Relaxed structures: Hg2SeTe

A uniaxial stress strained Hg2SeTe along [0001]. Positive strain is tensile. Indices refer to the conventional cell of the ordered crystal (R3m). On the cubic axes of the simpler crystal in which Se and Te aren't told apart, [0001] is of the type <111>. The atoms and the rest of the lattice relaxed, so that the only stress is the imposed one.

Hg2SeTe (R3m), -2% uniaxial strain along [0001], relaxed in PBE (GPAW):
{"group": "R3m", "cell": {"a": 4.597, "c": 21.903}, "sites": [["Hg", "3a", 0, 0, 0.0034], ["Hg", "3a", 0, 0, 0.495], ["Se", "3a", 0, 0, 0.1263], ["Te", "3a", 0, 0, 0.6252]]}

Hg2SeTe (R3m), -1% uniaxial strain along [0001], relaxed in PBE (GPAW):
{"group": "R3m", "cell": {"a": 4.584, "c": 22.127}, "sites": [["Hg", "3a", 0, 0, 0.5045], ["Hg", "3a", 0, 0, 0.9961], ["Se", "3a", 0, 0, 0.8742], ["Te", "3a", 0, 0, 0.3752]]}

Hg2SeTe (R3m), +1% uniaxial strain along [0001], relaxed in PBE (GPAW):
{"group": "R3m", "cell": {"a": 4.558, "c": 22.574}, "sites": [["Hg", "3a", 0, 0, 0.0047], ["Hg", "3a", 0, 0, 0.4964], ["Se", "3a", 0, 0, 0.1249], ["Te", "3a", 0, 0, 0.624]]}

Hg2SeTe (R3m), +2% uniaxial strain along [0001], relaxed in PBE (GPAW):
{"group": "R3m", "cell": {"a": 4.545, "c": 22.797}, "sites": [["Hg", "3a", 0, 0, 0.5032], ["Hg", "3a", 0, 0, 0.9948], ["Se", "3a", 0, 0, 0.8755], ["Te", "3a", 0, 0, 0.3764]]}

Hg2SeTe (R3m), +2% uniaxial strain along [0001], other dimensions held, relaxed in PBE (GPAW):
{"group": "R3m", "cell": {"a": 4.571, "c": 22.797}, "sites": [["Hg", "3a", 0, 0, 0.0049], ["Hg", "3a", 0, 0, 0.4967], ["Se", "3a", 0, 0, 0.1246], ["Te", "3a", 0, 0, 0.6238]]}
